Relaxed structures: WCu

The crystal structure of WCu was changed from CuPt type to P4/nmm or CsCl type. The composition was held, and the atoms and the lattice relaxed within each structure's symmetry.

WCu (Pm-3m), unstable to distortion according to a learned potential, relaxed in PBEsol (VASP):
{"group": "Pm-3m", "cell": {"a": 3.001}, "sites": [["Cu", "1b", 0.5, 0.5, 0.5], ["W", "1a", 0, 0, 0]]}
